Computed properties of CdMg5SSe5 (P3m1)

This crystal was modelled from CdZn5SSe5 (P3m1; itself made from ZnSe by substitution) by replacing Zn by Mg.

Structure relaxed by PBEsol in the program GPAW. Relaxed separately: the hybrid HSE06 (VASP) and the machine-learned potential PET-MAD-S 1.6.

Computing times, on virtual CPUs of a shared Intel Xeon server
Method | k-points | One run
PBEsol (GPAW) | 8×8×2 | 3.1 min on 4 CPUs
r2SCAN (VASP) | 8×8×2 | not given
HSE06 (VASP) | 4×4×1 | not given
PET-MAD-S 1.6 | n/a | under 1 s on 1 CPU
One run is the wall time to compute the 12-atom cell from scratch, at fixed geometry with those k-points, plus any analysis of its bands, orbitals and charges, which differs between methods. Semilocal runs correct the energies, forces and stresses of HSE06 (VASP) for a coarse k-mesh, and a single run's time leaves them out.

The formation energy's elemental references include the S8 molecule. The HSE06 k-mesh is coarse, which can put its gap about 0.1 eV off.

data_CdMg5SSe5
_symmetry_space_group_name_H-M 'P3m1'
_symmetry_Int_Tables_number 156
_cell_length_a 4.2
_cell_length_b 4.2
_cell_length_c 20.306
_cell_angle_alpha 90
_cell_angle_beta 90
_cell_angle_gamma 120
loop_
_atom_site_label
_atom_site_fract_x
_atom_site_fract_y
_atom_site_fract_z
S1 0 0 0.7899
Mg1 0 0 0.998
Mg2 0.3333 0.6667 0.1659
Mg3 0 0 0.3337
Mg4 0.3333 0.6667 0.5015
Mg5 0 0 0.6693
Se1 0 0 0.1248
Se2 0.3333 0.6667 0.2927
Se3 0 0 0.4604
Se4 0.3333 0.6667 0.6282
Se5 0.3333 0.6667 0.9576
Cd1 0.3333 0.6667 0.8278

Cd has 3 S at 2.54 and 1 Se at 2.64 Å.

Property | Method and value
Band gap (eV) | PBEsol gives 2.09, HSE06 gives 3.21
Formation energy (eV/atom) | PBEsol gives −1.127, HSE06 gives −1.316, PET-MAD-S 1.6 gives −1.374
Volume per atom (Å³) | PBEsol gives 25.85, HSE06 gives 26.12, PET-MAD-S 1.6 gives 26.17
Bulk modulus (GPa) | PBEsol gives 50, PET-MAD-S 1.6 gives 49
Harmonic-mean electron mass (m_e) | HSE06 gives 0.232
Harmonic-mean hole mass (m_e) | HSE06 gives 0.59

In PBEsol the gap is direct; the valence edge is mainly Se p.

At 0 K, PBEsol finds no imaginary vibration at the zone centre.